Relaxed structures: Cs2TlVSe4

Films of Cs2TlVSe4 were cut with (001) or (100) faces. Each has the bulk's composition, and bare surfaces. Indices refer to the conventional cell of the ordered crystal (I-42m). The in-plane lattice was held at the bulk's, and all atoms relaxed.

Cs2TlVSe4 (I-42m), relaxed in HSE06:
{"group": "I-42m", "cell": {"a": 8.663, "c": 7.828}, "sites": [["Cs", "4c", 0, 0.5, 0], ["Se", "8i", 0.1476, 0.1476, 0.3241], ["Tl", "2a", 0, 0, 0], ["V", "2b", 0, 0, 0.5]]}

The (001) surface of Cs2TlVSe4 (I-42m), 11.5 Å film, relaxed in HSE06:
24
Lattice="8.655 0 0 0 8.655 0 0 0 23.4353" pbc="T T F"
Se 1.273 1.273 6.524
Se 7.382 7.382 6.524
Cs 4.328 0 7.479
Cs 0 4.328 7.479
V 0 0 7.841
Tl 4.328 4.328 8.199
Se 7.324 1.331 9.193
Se 1.331 7.324 9.193
Se 3.03 3.03 10.385
Se 5.625 5.625 10.385
Tl 0 0 11.718
Cs 4.328 0 11.718
Cs 0 4.328 11.718
V 4.328 4.328 11.718
Se 5.625 3.03 13.051
Se 3.03 5.625 13.051
Se 1.331 1.331 14.242
Se 7.324 7.324 14.242
Tl 4.328 4.328 15.236
V 0 0 15.595
Cs 4.328 0 15.956
Cs 0 4.328 15.956
Se 7.382 1.273 16.911
Se 1.273 7.382 16.911

The (001) surface of Cs2TlVSe4 (I-42m), 11.5 Å film, relaxed in PBEsol:
24
Lattice="8.4359 0 0 0 8.4359 0 0 0 23.4353" pbc="T T F"
Se 1.277 1.277 6.623
Se 7.159 7.159 6.623
Cs 4.218 0 7.659
Cs 0 4.218 7.659
V 0 0 7.937
Tl 4.218 4.218 8.235
Se 7.109 1.326 9.311
Se 1.326 7.109 9.311
Se 2.915 2.915 10.379
Se 5.521 5.521 10.379
Tl 0 0 11.718
Cs 4.218 0 11.718
Cs 0 4.218 11.718
V 4.218 4.218 11.718
Se 5.521 2.915 13.057
Se 2.915 5.521 13.057
Se 1.326 1.326 14.125
Se 7.109 7.109 14.125
Tl 4.218 4.218 15.2
V 0 0 15.498
Cs 4.218 0 15.777
Cs 0 4.218 15.777
Se 7.159 1.277 16.812
Se 1.277 7.159 16.812

The (001) surface of Cs2TlVSe4 (I-42m), 11.5 Å film, relaxed in r2SCAN:
24
Lattice="8.6045 0 0 0 8.6045 0 0 0 23.4353" pbc="T T F"
Se 1.281 1.281 6.552
Se 7.323 7.323 6.552
Cs 4.302 0 7.57
Cs 0 4.302 7.57
V 0 0 7.872
Tl 4.302 4.302 8.182
Se 7.266 1.338 9.24
Se 1.338 7.266 9.24
Se 2.999 2.999 10.366
Se 5.605 5.605 10.366
Tl 0 0 11.718
Cs 4.302 0 11.718
Cs 0 4.302 11.718
V 4.302 4.302 11.718
Se 5.605 2.999 13.069
Se 2.999 5.605 13.069
Se 1.338 1.338 14.195
Se 7.266 7.266 14.195
Tl 4.302 4.302 15.254
V 0 0 15.563
Cs 4.302 0 15.865
Cs 0 4.302 15.865
Se 7.323 1.281 16.883
Se 1.281 7.323 16.883

The (100) surface of Cs2TlVSe4 (I-42m), 12.7 Å film, relaxed in HSE06:
24
Lattice="8.655 0 0 0 7.8356 0 0 0 23.984" pbc="T T F"
Se 5.675 1.306 6.453
Se 2.98 6.529 6.453
Tl 4.328 3.918 7.544
V 4.328 0 7.704
Cs 0 3.918 7.667
Cs 0 0 7.988
Se 3.075 1.456 8.965
Se 5.58 6.379 8.965
Se 7.389 2.542 10.703
Se 1.266 5.294 10.703
Tl 0 0 11.992
Cs 4.328 0 11.992
V 0 3.918 11.992
Cs 4.328 3.918 11.992
Se 1.266 2.542 13.281
Se 7.389 5.294 13.281
Se 5.58 1.456 15.019
Se 3.075 6.379 15.019
Cs 0 0 15.996
V 4.328 0 16.28
Cs 0 3.918 16.317
Tl 4.328 3.918 16.44
Se 2.98 1.306 17.531
Se 5.675 6.529 17.531

The (100) surface of Cs2TlVSe4 (I-42m), 12.7 Å film, relaxed in PBEsol:
24
Lattice="8.4359 0 0 0 7.6385 0 0 0 23.984" pbc="T T F"
Se 5.553 1.345 6.588
Se 2.883 6.294 6.588
Cs 0 3.819 7.724
Tl 4.218 3.819 7.713
V 4.218 0 7.83
Cs 0 0 8.1
Se 2.959 1.462 9.085
Se 5.477 6.177 9.085
Se 7.173 2.429 10.7
Se 1.263 5.21 10.7
Tl 0 0 11.992
Cs 4.218 0 11.992
V 0 3.819 11.992
Cs 4.218 3.819 11.992
Se 1.263 2.429 13.284
Se 7.173 5.21 13.284
Se 5.477 1.462 14.899
Se 2.959 6.177 14.899
Cs 0 0 15.884
V 4.218 0 16.154
Cs 0 3.819 16.26
Tl 4.218 3.819 16.271
Se 2.883 1.345 17.396
Se 5.553 6.294 17.396

The (100) surface of Cs2TlVSe4 (I-42m), 12.7 Å film, relaxed in r2SCAN:
24
Lattice="8.6045 0 0 0 7.7852 0 0 0 23.984" pbc="T T F"
Se 5.657 1.323 6.49
Se 2.948 6.462 6.49
Cs 0 3.893 7.629
Tl 4.302 3.893 7.606
V 4.302 0 7.743
Cs 0 0 8.048
Se 3.043 1.467 9.012
Se 5.561 6.318 9.012
Se 7.332 2.508 10.69
Se 1.272 5.277 10.69
Tl 0 0 11.992
Cs 4.302 0 11.992
V 0 3.893 11.992
Cs 4.302 3.893 11.992
Se 1.272 2.508 13.294
Se 7.332 5.277 13.294
Se 5.561 1.467 14.972
Se 3.043 6.318 14.972
Cs 0 0 15.936
V 4.302 0 16.241
Cs 0 3.893 16.355
Tl 4.302 3.893 16.378
Se 2.948 1.323 17.494
Se 5.657 6.462 17.494
